Relaxed structures: BaCuO2

In BaCuO2, one O atom in 16 was replaced by N, F or Se. All runs used one cell of 32 atoms, in which the atoms and the lattice relaxed.

BaCuO2 (P4/mmm), relaxed in HISS:
{"group": "P4/mmm", "cell": {"a": 3.967, "c": 3.787}, "sites": [["Ba", "1a", 0, 0, 0], ["Cu", "1d", 0.5, 0.5, 0.5], ["O", "2e", 0, 0.5, 0.5]]}

N substituting for O in BaCuO2 (P4/mmm), 1 in 16, relaxed in r2SCAN:
{"group": "Immm", "cell": {"a": 7.867, "b": 7.99, "c": 15.413}, "sites": [["Ba", "8l", 0, 0.2457, 0.1277], ["Ba", "8l", 0, 0.2487, 0.376], ["Cu", "4e", 0.2494, 0, 0], ["Cu", "4f", 0.2422, 0.5, 0], ["Cu", "8m", 0.249, 0.5, 0.2494], ["N", "2d", 0, 0.5, 0], ["O", "2a", 0, 0, 0], ["O", "2b", 0, 0.5, 0.5], ["O", "2c", 0, 0, 0.5], ["O", "4i", 0, 0, 0.252], ["O", "4j", 0, 0.5, 0.2509], ["O", "8k", 0.25, 0.25, 0.25], ["O", "8n", 0.2473, 0.2486, 0]]}

N substituting for O in BaCuO2 (P4/mmm), 1 in 16, relaxed in PBEsol:
{"group": "Immm", "cell": {"a": 7.814, "b": 7.942, "c": 15.237}, "sites": [["Ba", "8l", 0, 0.2457, 0.1277], ["Ba", "8l", 0, 0.249, 0.3759], ["Cu", "4e", 0.2493, 0, 0], ["Cu", "4f", 0.2417, 0.5, 0], ["Cu", "8m", 0.2491, 0.5, 0.2494], ["N", "2d", 0, 0.5, 0], ["O", "2a", 0, 0, 0], ["O", "2b", 0, 0.5, 0.5], ["O", "2c", 0, 0, 0.5], ["O", "4i", 0, 0, 0.2514], ["O", "4j", 0, 0.5, 0.2509], ["O", "8k", 0.25, 0.25, 0.25], ["O", "8n", 0.2479, 0.2482, 0]]}

N substituting for O in BaCuO2 (P4/mmm), 1 in 16, relaxed in HSE06:
{"group": "Immm", "cell": {"a": 7.899, "b": 8.021, "c": 15.28}, "sites": [["Ba", "8l", 0, 0.2516, 0.3757], ["Ba", "8l", 0, 0.2538, 0.1278], ["Cu", "4e", 0.2438, 0, 0], ["Cu", "4f", 0.2498, 0.5, 0], ["Cu", "8m", 0.249, 0, 0.2495], ["N", "2a", 0, 0, 0], ["O", "2b", 0, 0.5, 0.5], ["O", "2c", 0, 0, 0.5], ["O", "2d", 0, 0.5, 0], ["O", "4i", 0, 0, 0.2514], ["O", "4j", 0, 0.5, 0.2522], ["O", "8k", 0.25, 0.25, 0.25], ["O", "8n", 0.2459, 0.2495, 0]]}

F substituting for O in BaCuO2 (P4/mmm), 1 in 16, relaxed in r2SCAN:
{"group": "Immm", "cell": {"a": 7.907, "b": 8.078, "c": 15.227}, "sites": [["Ba", "8m", 0.2467, 0, 0.1275], ["Ba", "8m", 0.2468, 0.5, 0.1258], ["Cu", "4g", 0, 0.2485, 0], ["Cu", "4h", 0, 0.2349, 0.5], ["Cu", "8l", 0, 0.2501, 0.251], ["F", "2b", 0, 0.5, 0.5], ["O", "2a", 0, 0, 0], ["O", "2c", 0, 0, 0.5], ["O", "2d", 0, 0.5, 0], ["O", "4i", 0, 0, 0.2494], ["O", "4j", 0, 0.5, 0.2523], ["O", "8k", 0.25, 0.25, 0.25], ["O", "8n", 0.2463, 0.2527, 0.5]]}

F substituting for O in BaCuO2 (P4/mmm), 1 in 16, relaxed in PBEsol:
{"group": "Immm", "cell": {"a": 7.852, "b": 8.021, "c": 15.07}, "sites": [["Ba", "8m", 0.2464, 0.5, 0.3725], ["Ba", "8m", 0.2469, 0, 0.3742], ["Cu", "4g", 0, 0.2649, 0], ["Cu", "4h", 0, 0.2511, 0.5], ["Cu", "8l", 0, 0.2498, 0.2489], ["F", "2a", 0, 0, 0], ["O", "2b", 0, 0.5, 0.5], ["O", "2c", 0, 0, 0.5], ["O", "2d", 0, 0.5, 0], ["O", "4i", 0, 0, 0.2478], ["O", "4j", 0, 0.5, 0.2506], ["O", "8k", 0.25, 0.25, 0.25], ["O", "8n", 0.2466, 0.2466, 0]]}

F substituting for O in BaCuO2 (P4/mmm), 1 in 16, relaxed in HSE06:
{"group": "Immm", "cell": {"a": 7.939, "b": 8.123, "c": 15.101}, "sites": [["Ba", "8m", 0.2462, 0.5, 0.372], ["Ba", "8m", 0.2465, 0, 0.3744], ["Cu", "4g", 0, 0.265, 0], ["Cu", "4h", 0, 0.2522, 0.5], ["Cu", "8l", 0, 0.2499, 0.2489], ["F", "2a", 0, 0, 0], ["O", "2b", 0, 0.5, 0.5], ["O", "2c", 0, 0, 0.5], ["O", "2d", 0, 0.5, 0], ["O", "4i", 0, 0, 0.2473], ["O", "4j", 0, 0.5, 0.2506], ["O", "8k", 0.25, 0.25, 0.25], ["O", "8n", 0.2477, 0.2482, 0]]}

Se substituting for O in BaCuO2 (P4/mmm), 1 in 16, relaxed in r2SCAN:
{"group": "Immm", "cell": {"a": 8.045, "b": 8.127, "c": 15.517}, "sites": [["Ba", "8m", 0.228, 0.5, 0.365], ["Ba", "8m", 0.2449, 0, 0.3755], ["Cu", "4g", 0, 0.2741, 0], ["Cu", "4h", 0, 0.248, 0.5], ["Cu", "8l", 0, 0.2463, 0.2444], ["O", "2b", 0, 0.5, 0.5], ["O", "2c", 0, 0, 0.5], ["O", "2d", 0, 0.5, 0], ["O", "4i", 0, 0, 0.2471], ["O", "4j", 0, 0.5, 0.2388], ["O", "8k", 0.25, 0.25, 0.25], ["O", "8n", 0.2418, 0.2455, 0.5], ["Se", "2a", 0, 0, 0]]}

Se substituting for O in BaCuO2 (P4/mmm), 1 in 16, relaxed in PBEsol:
{"group": "Immm", "cell": {"a": 7.974, "b": 8.075, "c": 15.354}, "sites": [["Ba", "8m", 0.2279, 0.5, 0.3646], ["Ba", "8m", 0.2446, 0, 0.3755], ["Cu", "4g", 0, 0.2739, 0], ["Cu", "4h", 0, 0.2492, 0.5], ["Cu", "8l", 0, 0.2465, 0.2442], ["O", "2b", 0, 0.5, 0.5], ["O", "2c", 0, 0, 0.5], ["O", "2d", 0, 0.5, 0], ["O", "4i", 0, 0, 0.247], ["O", "4j", 0, 0.5, 0.2383], ["O", "8k", 0.25, 0.25, 0.25], ["O", "8n", 0.2439, 0.2486, 0.5], ["Se", "2a", 0, 0, 0]]}

Se substituting for O in BaCuO2 (P4/mmm), 1 in 16, relaxed in HSE06:
{"group": "Immm", "cell": {"a": 8.101, "b": 8.149, "c": 15.386}, "sites": [["Ba", "8m", 0.2286, 0.5, 0.3653], ["Ba", "8m", 0.2459, 0, 0.3756], ["Cu", "4g", 0, 0.2739, 0], ["Cu", "4h", 0, 0.2465, 0.5], ["Cu", "8l", 0, 0.2461, 0.2448], ["O", "2b", 0, 0.5, 0.5], ["O", "2c", 0, 0, 0.5], ["O", "2d", 0, 0.5, 0], ["O", "4i", 0, 0, 0.2483], ["O", "4j", 0, 0.5, 0.2394], ["O", "8k", 0.25, 0.25, 0.25], ["O", "8n", 0.2388, 0.2447, 0.5], ["Se", "2a", 0, 0, 0]]}

Se substituting for O in BaCuO2 (P4/mmm), 1 in 16, relaxed in HISS:
{"group": "Immm", "cell": {"a": 8.057, "b": 8.121, "c": 15.34}, "sites": [["Ba", "8m", 0.2282, 0.5, 0.3655], ["Ba", "8m", 0.2462, 0, 0.3753], ["Cu", "4g", 0, 0.2737, 0], ["Cu", "4h", 0, 0.246, 0.5], ["Cu", "8l", 0, 0.246, 0.2446], ["O", "2b", 0, 0.5, 0.5], ["O", "2c", 0, 0, 0.5], ["O", "2d", 0, 0.5, 0], ["O", "4i", 0, 0, 0.2479], ["O", "4j", 0, 0.5, 0.239], ["O", "8k", 0.25, 0.25, 0.25], ["O", "8n", 0.239, 0.2442, 0.5], ["Se", "2a", 0, 0, 0]]}
